HfZrFe4 (P-3m1)

HfZrFe4 was derived from HfTiFe4 (P-3m1) by replacing Ti by Zr.

How was it computed?
We optimised the atoms and lattice with plane-wave r2SCAN in our DFT code, keeping the symmetry. For comparison we relaxed it with PBEsol (our DFT code) and the machine-learned potential MACE-MPA-0.

Computing times, on virtual CPUs of a shared AMD EPYC server
Method | k-points | One run
r2SCAN (our DFT code) | 8×8×4 | 78 s on 2 CPUs
PBEsol (our DFT code) | 8×8×4 | 78 s on 1 CPU
SCAN+rVV10 (VASP) | 8×8×4 | not given
r2SCAN (our DFT code, second run) | 8×8×4 | 82 s on 1 CPU
MACE-MPA-0 | n/a | under 1 s on 1 CPU
PBEsol+DMFT (w2dynamics) | 8×8×4 | not given
One run is the wall time to compute the 12-atom cell from scratch, at fixed geometry with those k-points, plus any analysis of its bands, orbitals and charges, which differs between methods. DMFT's k-points and times are for primitive cells, which can have fewer atoms, and one run covers its bands and all the iterations of its loop.

r2SCAN tends to overstate a metal's moments. The spins were started parallel, and another order may lie lower.

Where are the atoms?
The crystal is trigonal (P-3m1). Its primitive cell in POSCAR format:
HfZrFe4
1.0
5.0101 0 0
-2.505 4.3389 0
0 0 8.1506
Zr Fe Hf
2 8 2
Direct
0.3333 0.6667 0.4381
0.6667 0.3333 0.5619
0 0 0
0 0 0.5
0.1674 0.8326 0.7522
0.8326 0.1674 0.2478
0.1674 0.3348 0.7522
0.8326 0.6652 0.2478
0.6652 0.8326 0.7522
0.3348 0.1674 0.2478
0.3333 0.6667 0.0603
0.6667 0.3333 0.9397

What does the calculation predict?
Property | r2SCAN | PBEsol | MACE-MPA-0
Formation energy (eV/atom) | −0.223 | −0.327 | −0.290
Spin moment per atom (μB) | 1.23 | 0.92 | n/a
Volume per atom (Å³) | 14.76 | 13.65 | 14.48
Bulk modulus (GPa) | 141 | 169 | 157

It has no band gap in r2SCAN. The hybrid HSE06 in our DFT code has no result, as its electronic state failed the program's own checks. The hybrid HSE12s in our DFT code has no result, as its electronic state failed the program's own checks. Dynamical mean-field theory (PBEsol+DMFT in w2dynamics; U = 6.6 eV and J = 0.82 eV on Fe d) describes the paramagnet at 600 K. Such results depend on U and J. The paramagnet is a metal whose quasiparticles are damped, so its mass enhancement is rough. It has a mass enhancement of 2.2 and unscreened d moments of up to 1.0 μB.

What has been measured?
A sample of this composition has been made, with a cell that fits Fd-3m (Rehbein et al., 1991).

What is known of its stability?
At 0 K, PBEsol finds no imaginary vibration at the zone centre.